Relaxed structures: MgIn3Sn2

Films of MgIn3Sn2 with (010) faces were cut to different thicknesses. Each has the bulk's composition, and bare surfaces. Indices refer to the conventional cell of the ordered crystal (Cmmm). The in-plane lattice was held at the bulk's, and all atoms relaxed.

MgIn3Sn2 (Cmmm), relaxed in PBEsol:
{"group": "Cmmm", "cell": {"a": 4.386, "b": 14.243, "c": 4.794}, "sites": [["In", "2c", 0, 0.5, 0.5], ["In", "4i", 0, 0.3374, 0], ["Mg", "2a", 0, 0, 0], ["Sn", "4j", 0, 0.163, 0.5]]}

The (010) surface of MgIn3Sn2 (Cmmm), 7.1 Å film, relaxed in r2SCAN:
6
Lattice="4.8081 0 0 0 4.4301 0 0 0 17.6515" pbc="T T F"
In 0 0 6.317
Sn 2.404 2.215 6.625
In 2.404 0 8.826
Mg 0 2.215 8.826
Sn 2.404 2.215 11.026
In 0 0 11.335

The (010) surface of MgIn3Sn2 (Cmmm), 7.1 Å film, relaxed in PBEsol:
6
Lattice="4.7942 0 0 0 4.3818 0 0 0 17.6515" pbc="T T F"
In 0 0 6.351
Sn 2.397 2.191 6.628
In 2.397 0 8.826
Mg 0 2.191 8.826
Sn 2.397 2.191 11.024
In 0 0 11.3

The (010) surface of MgIn3Sn2 (Cmmm), 14.3 Å film, relaxed in r2SCAN:
12
Lattice="4.8081 0 0 0 4.4301 0 0 0 24.7782" pbc="T T F"
In 0 0 6.431
Sn 2.404 2.215 6.691
In 2.404 0 8.824
Mg 0 2.215 8.857
In 0 0 11.127
Sn 2.404 2.215 11.22
Sn 2.404 0 13.558
In 0 2.215 13.652
Mg 0 0 15.921
In 2.404 2.215 15.954
Sn 2.404 0 18.087
In 0 2.215 18.347

The (010) surface of MgIn3Sn2 (Cmmm), 14.3 Å film, relaxed in PBEsol:
12
Lattice="4.7942 0 0 0 4.3818 0 0 0 24.7782" pbc="T T F"
In 0 0 6.506
Sn 2.397 2.191 6.69
In 2.397 0 8.871
Mg 0 2.191 8.89
In 0 0 11.16
Sn 2.397 2.191 11.231
Sn 2.397 0 13.547
In 0 2.191 13.618
Mg 0 0 15.888
In 2.397 2.191 15.907
Sn 2.397 0 18.089
In 0 2.191 18.272

The (010) surface of MgIn3Sn2 (Cmmm), 21.4 Å film, relaxed in r2SCAN:
18
Lattice="4.8081 0 0 0 4.4301 0 0 0 31.9048" pbc="T T F"
In 0 0 6.453
Sn 2.404 2.215 6.742
In 2.404 0 8.87
Mg 0 2.215 8.875
In 0 0 11.155
Sn 2.404 2.215 11.238
In 0 2.215 13.65
Sn 2.404 0 13.669
Mg 0 0 15.952
In 2.404 2.215 15.952
Sn 2.404 0 18.235
In 0 2.215 18.255
In 0 0 20.75
Sn 2.404 2.215 20.667
In 2.404 0 23.035
Mg 0 2.215 23.03
Sn 2.404 2.215 25.162
In 0 0 25.452

The (010) surface of MgIn3Sn2 (Cmmm), 21.4 Å film, relaxed in PBEsol:
18
Lattice="4.7942 0 0 0 4.3818 0 0 0 31.9048" pbc="T T F"
In 0 0 6.548
Sn 2.397 2.191 6.77
In 2.397 0 8.929
Mg 0 2.191 8.928
In 0 0 11.207
Sn 2.397 2.191 11.278
Sn 2.397 0 13.649
In 0 2.191 13.662
Mg 0 0 15.952
In 2.397 2.191 15.952
In 0 2.191 18.243
Sn 2.397 0 18.256
Sn 2.397 2.191 20.627
In 0 0 20.698
In 2.397 0 22.976
Mg 0 2.191 22.977
Sn 2.397 2.191 25.135
In 0 0 25.356
